PbLaAgSe3 (P21/m)

This crystal was derived from SrLaAgSe3 (P21/m) by replacing Sr by Ba, then replacing Ba by Pb.

Structure relaxed by r2SCAN in the program VASP. Also run on that structure: the hybrid HSE06 (VASP). Relaxed separately: PBEsol (VASP).

Computing times, on virtual CPUs of a shared Intel Xeon server
Method | k-points | One run
r2SCAN (VASP) | 3×6×3 | 3.7 min on 8 CPUs
PBEsol (VASP) | 3×6×3 | 3.8 min on 4 CPUs
PBE0 (VASP) | 2×3×2 | 5.4 min on 16 CPUs
HSE06 (VASP) | 2×3×2 | 5.7 min on 16 CPUs
One run is the wall time to compute the 12-atom cell from scratch, at fixed geometry with those k-points, plus any analysis of its bands, orbitals and charges, which differs between methods.

Spin-orbit coupling is left out of the properties listed below, though the crystal holds Pb. Optical values are for the mean permittivity over polarisations, from direct transitions, broadened by 0.1 eV or more, and lack excitons, local fields and phonons. They have a k-mesh of their own (4×8×4), which can leave them a few per cent off. For HSE06 they come from the transitions of r2SCAN, all moved by the difference between the direct gaps, which can jump by a few tenths of an eV where that gap changes its k-point or its bands. The onset of absorption is not the band gap. In tests on known crystals, it was typically 23% too low in PBEsol and 8% too low in r2SCAN, but 9% too high with the hybrid HSE06.

The crystal is monoclinic (P21/m). Its primitive cell in extended XYZ format, in Å:
12
Lattice="8.7397 0 0.3772 0 4.2703 0 -2.2818 0 8.9948" pbc="T T T"
Se 0.025 3.203 3.348
Se 6.433 1.068 6.024
Se 4.251 3.203 3.3
Se 2.207 1.068 6.072
Se 6.622 3.203 0.338
Se -0.164 1.068 9.034
Pb -0.04 3.203 6.566
Pb 6.498 1.068 2.806
Ag 0.593 3.203 0.712
Ag 5.865 1.068 8.661
La 4.325 3.203 6.359
La 2.133 1.068 3.013

Band gap (eV): r2SCAN gives 1.56, HSE06 gives 2.00, PBEsol gives 1.22
Formation energy (eV/atom): r2SCAN gives −1.197, PBEsol gives −0.999
Volume per atom (Å³): r2SCAN gives 28.28, PBEsol gives 27.08
Onset of strong absorption (10 per μm), in eV: r2SCAN gives 2.42, HSE06 gives 2.82, PBEsol gives 2.04

In r2SCAN the gap is nearly direct; the valence edge is mainly Se p and Ag d. PBE0 typically makes a semiconductor's gap 0.5 eV too wide. The hybrid PBE0 in the program VASP disagrees on the band gap, giving 2.69 eV.

At 0 K, the machine-learned potential PET-MAD-S 1.6 finds a vibration that is very soft or unstable.